Relaxed structures: Mg5Y

Shear strain was applied to Mg5Y between [001] and [100]. The strain is the decrease of the right angle between them, in hundredths of a radian. Only the atoms relaxed in the strained cells.

Mg5Y (Cmmm), relaxed in MS-PBEl (VASP):
{"group": "Cmmm", "cell": {"a": 4.577, "b": 13.528, "c": 4.846}, "sites": [["Mg", "2c", 0, 0.5, 0.5], ["Mg", "4i", 0, 0.3246, 0], ["Mg", "4j", 0, 0.1666, 0.5], ["Y", "2a", 0, 0, 0]]}

Mg5Y (Cmmm), relaxed in revTPSS (VASP):
{"group": "Cmmm", "cell": {"a": 4.529, "b": 13.383, "c": 4.798}, "sites": [["Mg", "2c", 0, 0.5, 0.5], ["Mg", "4i", 0, 0.3248, 0], ["Mg", "4j", 0, 0.1666, 0.5], ["Y", "2a", 0, 0, 0]]}

Mg5Y (Cmmm), relaxed in HSE12s (our DFT code):
{"group": "Cmmm", "cell": {"a": 4.53, "b": 13.486, "c": 4.851}, "sites": [["Mg", "2c", 0, 0.5, 0.5], ["Mg", "4i", 0, 0.3244, 0], ["Mg", "4j", 0, 0.1666, 0.5], ["Y", "2a", 0, 0, 0]]}

Mg5Y (Cmmm), relaxed in HSE06 (our DFT code):
{"group": "Cmmm", "cell": {"a": 4.524, "b": 13.454, "c": 4.851}, "sites": [["Mg", "2c", 0, 0.5, 0.5], ["Mg", "4i", 0, 0.3245, 0], ["Mg", "4j", 0, 0.1664, 0.5], ["Y", "2a", 0, 0, 0]]}

Mg5Y (Cmmm), relaxed in LDA (SIESTA):
{"group": "Cmmm", "cell": {"a": 4.486, "b": 13.144, "c": 4.686}, "sites": [["Mg", "2c", 0, 0.5, 0.5], ["Mg", "4i", 0, 0.3251, 0], ["Mg", "4j", 0, 0.1664, 0.5], ["Y", "2a", 0, 0, 0]]}

Mg5Y (Cmmm), +1.2% shear strain between [001] and [100], relaxed in r2SCAN (our DFT code):
{"group": "C2/m", "cell": {"a": 4.562, "b": 13.34, "c": 4.82, "beta": 90.69}, "sites": [["Mg", "2d", 0, 0.5, 0.5], ["Mg", "4g", 0, 0.3239, 0], ["Mg", "4h", 0, 0.1673, 0.5], ["Y", "2a", 0, 0, 0]]}

Mg5Y (Cmmm), +1.2% shear strain between [001] and [100], relaxed in PBEsol (our DFT code):
{"group": "C2/m", "cell": {"a": 4.516, "b": 13.362, "c": 4.778, "beta": 90.69}, "sites": [["Mg", "2d", 0, 0.5, 0.5], ["Mg", "4g", 0, 0.3253, 0], ["Mg", "4h", 0, 0.1661, 0.5], ["Y", "2a", 0, 0, 0]]}

Mg5Y (Cmmm), +1.2% shear strain between [001] and [100], relaxed in MS-PBEl (VASP):
{"group": "C2/m", "cell": {"a": 4.574, "b": 13.537, "c": 4.845, "beta": 90.69}, "sites": [["Mg", "2d", 0, 0.5, 0.5], ["Mg", "4g", 0, 0.3247, 0], ["Mg", "4h", 0, 0.1666, 0.5], ["Y", "2a", 0, 0, 0]]}

Mg5Y (Cmmm), +1.2% shear strain between [001] and [100], relaxed in revTPSS (VASP):
{"group": "C2/m", "cell": {"a": 4.529, "b": 13.383, "c": 4.798, "beta": 90.69}, "sites": [["Mg", "2d", 0, 0.5, 0.5], ["Mg", "4g", 0, 0.3248, 0], ["Mg", "4h", 0, 0.1665, 0.5], ["Y", "2a", 0, 0, 0]]}

Mg5Y (Cmmm), +1.2% shear strain between [001] and [100], relaxed in HSE12s (our DFT code):
{"group": "C2/m", "cell": {"a": 4.53, "b": 13.486, "c": 4.851, "beta": 90.69}, "sites": [["Mg", "2d", 0, 0.5, 0.5], ["Mg", "4g", 0, 0.3244, 0], ["Mg", "4h", 0, 0.1666, 0.5], ["Y", "2a", 0, 0, 0]]}

Mg5Y (Cmmm), +1.2% shear strain between [001] and [100], relaxed in HSE06 (our DFT code):
{"group": "C2/m", "cell": {"a": 4.524, "b": 13.453, "c": 4.85, "beta": 90.69}, "sites": [["Mg", "2d", 0, 0.5, 0.5], ["Mg", "4g", 0, 0.3245, 0], ["Mg", "4h", 0, 0.1664, 0.5], ["Y", "2a", 0, 0, 0]]}

Mg5Y (Cmmm), +2.4% shear strain between [001] and [100], relaxed in r2SCAN (our DFT code):
{"group": "C2/m", "cell": {"a": 4.563, "b": 13.34, "c": 4.82, "beta": 91.38}, "sites": [["Mg", "2d", 0, 0.5, 0.5], ["Mg", "4g", 0, 0.3239, 0], ["Mg", "4h", 0, 0.1673, 0.5], ["Y", "2a", 0, 0, 0]]}

Mg5Y (Cmmm), +2.4% shear strain between [001] and [100], relaxed in PBEsol (our DFT code):
{"group": "C2/m", "cell": {"a": 4.516, "b": 13.362, "c": 4.778, "beta": 91.38}, "sites": [["Mg", "2d", 0, 0.5, 0.5], ["Mg", "4g", 0, 0.3253, 0], ["Mg", "4h", 0, 0.1661, 0.5], ["Y", "2a", 0, 0, 0]]}

Mg5Y (Cmmm), +2.4% shear strain between [001] and [100], relaxed in MS-PBEl (VASP):
{"group": "C2/m", "cell": {"a": 4.574, "b": 13.537, "c": 4.846, "beta": 91.38}, "sites": [["Mg", "2d", 0, 0.5, 0.5], ["Mg", "4g", 0, 0.3246, 0], ["Mg", "4h", 0, 0.1666, 0.5], ["Y", "2a", 0, 0, 0]]}

Mg5Y (Cmmm), +2.4% shear strain between [001] and [100], relaxed in revTPSS (VASP):
{"group": "C2/m", "cell": {"a": 4.53, "b": 13.383, "c": 4.799, "beta": 91.38}, "sites": [["Mg", "2d", 0, 0.5, 0.5], ["Mg", "4g", 0, 0.3248, 0], ["Mg", "4h", 0, 0.1665, 0.5], ["Y", "2a", 0, 0, 0]]}

Mg5Y (Cmmm), +2.4% shear strain between [001] and [100], relaxed in HSE12s (our DFT code):
{"group": "C2/m", "cell": {"a": 4.53, "b": 13.486, "c": 4.851, "beta": 91.38}, "sites": [["Mg", "2d", 0, 0.5, 0.5], ["Mg", "4g", 0, 0.3244, 0], ["Mg", "4h", 0, 0.1666, 0.5], ["Y", "2a", 0, 0, 0]]}

Mg5Y (Cmmm), +2.4% shear strain between [001] and [100], relaxed in HSE06 (our DFT code):
{"group": "C2/m", "cell": {"a": 4.524, "b": 13.453, "c": 4.851, "beta": 91.38}, "sites": [["Mg", "2d", 0, 0.5, 0.5], ["Mg", "4g", 0, 0.3245, 0], ["Mg", "4h", 0, 0.1664, 0.5], ["Y", "2a", 0, 0, 0]]}

Mg5Y (Cmmm), +3.6% shear strain between [001] and [100], relaxed in r2SCAN (our DFT code):
{"group": "C2/m", "cell": {"a": 4.563, "b": 13.34, "c": 4.821, "beta": 92.06}, "sites": [["Mg", "2d", 0, 0.5, 0.5], ["Mg", "4g", 0, 0.3239, 0], ["Mg", "4h", 0, 0.1673, 0.5], ["Y", "2a", 0, 0, 0]]}

Mg5Y (Cmmm), +3.6% shear strain between [001] and [100], relaxed in PBEsol (our DFT code):
{"group": "C2/m", "cell": {"a": 4.516, "b": 13.362, "c": 4.779, "beta": 92.06}, "sites": [["Mg", "2d", 0, 0.5, 0.5], ["Mg", "4g", 0, 0.3253, 0], ["Mg", "4h", 0, 0.1661, 0.5], ["Y", "2a", 0, 0, 0]]}

Mg5Y (Cmmm), +3.6% shear strain between [001] and [100], relaxed in MS-PBEl (VASP):
{"group": "C2/m", "cell": {"a": 4.575, "b": 13.537, "c": 4.846, "beta": 92.06}, "sites": [["Mg", "2d", 0, 0.5, 0.5], ["Mg", "4g", 0, 0.3246, 0], ["Mg", "4h", 0, 0.1666, 0.5], ["Y", "2a", 0, 0, 0]]}

Mg5Y (Cmmm), +3.6% shear strain between [001] and [100], relaxed in revTPSS (VASP):
{"group": "C2/m", "cell": {"a": 4.53, "b": 13.383, "c": 4.799, "beta": 92.06}, "sites": [["Mg", "2d", 0, 0.5, 0.5], ["Mg", "4g", 0, 0.3248, 0], ["Mg", "4h", 0, 0.1666, 0.5], ["Y", "2a", 0, 0, 0]]}

Mg5Y (Cmmm), +3.6% shear strain between [001] and [100], relaxed in HSE12s (our DFT code):
{"group": "C2/m", "cell": {"a": 4.531, "b": 13.486, "c": 4.851, "beta": 92.06}, "sites": [["Mg", "2d", 0, 0.5, 0.5], ["Mg", "4g", 0, 0.3243, 0], ["Mg", "4h", 0, 0.1665, 0.5], ["Y", "2a", 0, 0, 0]]}

Mg5Y (Cmmm), +3.6% shear strain between [001] and [100], relaxed in HSE06 (our DFT code):
{"group": "C2/m", "cell": {"a": 4.525, "b": 13.453, "c": 4.851, "beta": 92.06}, "sites": [["Mg", "2d", 0, 0.5, 0.5], ["Mg", "4g", 0, 0.3245, 0], ["Mg", "4h", 0, 0.1663, 0.5], ["Y", "2a", 0, 0, 0]]}

Mg5Y (Cmmm), +3.6% shear strain between [001] and [100], relaxed in LDA (SIESTA):
{"group": "C2/m", "cell": {"a": 4.488, "b": 13.141, "c": 4.687, "beta": 92.06}, "sites": [["Mg", "2d", 0, 0.5, 0.5], ["Mg", "4g", 0, 0.3251, 0], ["Mg", "4h", 0, 0.1664, 0.5], ["Y", "2a", 0, 0, 0]]}
